Y2ScIn3Al2N8 (Pm)

Y2ScIn3Al2N8 was derived from YSc2AlN4 (R3m; itself made from ScN by substitution) by replacing 75% of the Sc by In in an ordered pattern.

PBEsol: plane-wave DFT (VASP), gave the structure
PET-MAD-S 1.6: machine-learned potential, relaxed for itself
r2SCAN: meta-GGA DFT (VASP), at the PBEsol geometry

Computing times, on virtual CPUs of a shared server
Method | k-points | One run
PBEsol (VASP) | 8×5×3 | 2.9 min on 4 CPUs
r2SCAN (VASP) | 8×5×3 | 6.2 min on 4 CPUs
PET-MAD-S 1.6 | n/a | under 1 s on 1 CPU
One run is the wall time to compute the 16-atom cell from scratch, at fixed geometry with those k-points, plus any analysis of its bands, orbitals and charges, which differs between methods.

In PBEsol, the valence edge lies off the points of symmetry and was only roughly located, which at times puts the hole mass 10% or more off.

The crystal is monoclinic (Pm). Its primitive cell in POSCAR format:
Y2ScIn3Al2N8
1.0
3.2381 0 0
0 -5.5898 -0.0043
0 1.8552 -10.4095
N Al In Sc Y
8 2 3 1 2
Direct
0.5 0.8674 0.1034
0 0.3683 0.1031
0 0.1238 0.3739
0.5 0.6247 0.3739
0 0.8716 0.6374
0.5 0.3796 0.633
0.5 0.1308 0.8928
0 0.6372 0.8889
0 0.9993 0.9955
0.5 0.4998 0.9953
0.5 0.9997 0.5042
0 0.4995 0.5014
0 0.2535 0.7598
0.5 0.7528 0.7592
0 0.7462 0.2391
0.5 0.2458 0.2389

Property | Method and value
Band gap (eV) | PBEsol gives 1.40, r2SCAN gives 1.95
Formation energy (eV/atom) | PBEsol gives −0.890, PET-MAD-S 1.6 gives −0.996
Volume per atom (Å³) | PBEsol gives 11.78, PET-MAD-S 1.6 gives 11.81
Bulk modulus (GPa) | PET-MAD-S 1.6 gives 191
Harmonic-mean hole mass (m_e) | PBEsol gives 0.67

In PBEsol the gap is indirect; the valence edge is mainly N p; the conduction edge is mainly Y d and In s.

At 0 K, PET-MAD-S 1.6 finds no imaginary vibration in a supercell of 32 atoms. Its PBEsol energy of mixing from YSc2AlN4 and YIn2AlN4 in the R3m structure is +18 meV/atom.